Relaxed structures: MnCu2Zn

In MnCu2Zn, every Mn atom was replaced by Ti, Fe or Re. Each began in the structure of MnCu2Zn, and the atoms and the lattice relaxed within its symmetry.

TiCu2Zn (P4/mmm), relaxed in PBEsol:
{"group": "P4/mmm", "cell": {"a": 2.74, "c": 6.943}, "sites": [["Cu", "2h", 0.5, 0.5, 0.2649], ["Ti", "1a", 0, 0, 0], ["Zn", "1b", 0, 0, 0.5]]}

TiCu2Zn (P4/mmm), held on the lattice of MnCu2Zn, relaxed in PBEsol:
{"group": "P4/mmm", "cell": {"a": 2.65, "c": 6.911}, "sites": [["Cu", "2h", 0.5, 0.5, 0.2652], ["Ti", "1a", 0, 0, 0], ["Zn", "1b", 0, 0, 0.5]]}
